Orthorhombic MnFe2Pb3 from first principles

This crystal was modelled from MnFe2Ge3 (Cmmm) by replacing Ge by Pb.

r2SCAN: meta-GGA DFT, gave the structure
HSE06: hybrid DFT, relaxed for itself
PBEsol: plane-wave DFT, relaxed for itself

Computing times, on virtual CPUs of a shared AMD EPYC server
Method | k-points | One run
r2SCAN | 9×9×9 | 1.8 min on 2 CPUs
PBEsol | 9×9×9 | 1.7 min on 1 CPU
r2SCAN+rVV10 | 9×9×9 | 95 s on 2 CPUs
HSE06 | 7×7×7 | 1.8 min on 12 CPUs
PBEsol+DMFT (w2dynamics) | 8×8×8 | not given
One run is the wall time to compute the 6-atom cell from scratch, at fixed geometry with those k-points, plus any analysis of its bands, orbitals and charges, which differs between methods. DMFT's k-points and times are for primitive cells, which can have fewer atoms, and one run covers its bands and all the iterations of its loop.

r2SCAN tends to overstate a metal's moments. The formation energy's elemental references include antiferromagnetic fcc Mn. HSE06 tends to make a metal's bands too wide and its moments too large, so a GGA is often nearer to measurement. Bulk MnFe2Pb3 was computed with parallel spins. At its relaxed geometry under PBEsol, the lower of two antiparallel starts ends about 15 meV per magnetic atom higher, and no other order was tried. That test may not hold for r2SCAN, which finds much larger moments.

Property | Method and value
Formation energy (eV/atom) | r2SCAN gives 0.229, HSE06 gives 0.171, PBEsol gives 0.333
Spin moment per atom (μB) | r2SCAN gives 1.49, HSE06 gives 1.59, PBEsol gives 1.10
Volume per atom (Å³) | r2SCAN gives 21.30, HSE06 gives 22.35, PBEsol gives 19.19
Bulk modulus (GPa) | r2SCAN gives 64, HSE06 gives 56, PBEsol gives 81

It has no band gap in r2SCAN. It has none in HSE06 either. Dynamical mean-field theory (PBEsol+DMFT in w2dynamics; U = 6.6 eV and J = 0.82 eV on Fe d; U = 6 eV and J = 0.76 eV on Mn d) describes the paramagnet at 600 K. Such results depend on U and J. The paramagnet is a bad metal, in which d electrons of Mn scatter too strongly to form quasiparticles, so it has no mass enhancement. It has unscreened d moments of up to 3.4 μB.

At 0 K, PBEsol finds no imaginary vibration at the zone centre, though the machine-learned potential PET-OMat-S finds a vibration that is very soft or unstable. In r2SCAN it is unstable against its elements.

The crystal is orthorhombic (Cmmm). Its primitive cell in JSON:
{"lattice_angstrom": [[2.7557, -4.8666, 0.0], [2.7557, 4.8666, 0.0], [0.0, 0.0, 4.7644]], "species": ["Mn", "Fe", "Fe", "Pb", "Pb", "Pb"], "fractional": [[0.0, 0.0, 0.0], [0.0, 0.5, 0.0], [0.5, 0.0, 0.0], [0.5, 0.5, 0.0], [0.8328, 0.1672, 0.5], [0.1672, 0.8328, 0.5]]}